Crystal record: CoNi2Cu3 (Pmmm)

The starting structure is that of Ni (Fm-3m), with 1/2 of the Ni replaced by Cu and 1/6 of the Ni replaced by Co in one ordered arrangement.

Structure relaxed by PBE in the program Quantum ESPRESSO. Relaxed separately: the machine-learned potential MACE-MPA-0.

Computing times, on virtual CPUs of a shared server
Method | k-points | One run
PBE (Quantum ESPRESSO) | 15×11×5 | 3.1 min on 16 CPUs
MACE-MPA-0 | n/a | under 1 s on 1 CPU
One run is the wall time to compute the 6-atom cell from scratch, at fixed geometry with those k-points, plus any analysis of its bands, orbitals and charges, which differs between methods.

The density of states is a broadened average over interpolated bands, and can be 20% or more from the value at the Fermi level itself. Bulk CoNi2Cu3 was computed with parallel spins. At its relaxed geometry under PBE, the lower of two antiparallel starts ends within 15 meV per magnetic atom, so the true order is left open.

The crystal is orthorhombic (Pmmm). Its primitive cell in extended XYZ format, in Å:
6
Lattice="2.5266 0 0 0 3.5268 0 0 0 7.6491" pbc="T T T"
Co 1.263 1.763 3.825
Ni 0 0 2.603
Ni 0 0 5.046
Cu 0 0 0
Cu 1.263 1.763 6.348
Cu 1.263 1.763 1.301

Property | PBE | MACE-MPA-0
Formation energy (eV/atom) | 0.029 | 0.015
Spin moment per atom (μB) | 0.47 | n/a
Volume per atom (Å³) | 11.36 | 11.42
Bulk modulus (GPa) | n/a | 170
Density of states at E_F (states/eV per atom) | 0.80 | n/a

It has no band gap in PBE, and the states at the Fermi level are mainly Ni d and Co d.

At 0 K, MACE-MPA-0 finds no imaginary vibration in a supercell of 48 atoms. In PBE it is unstable against its elements.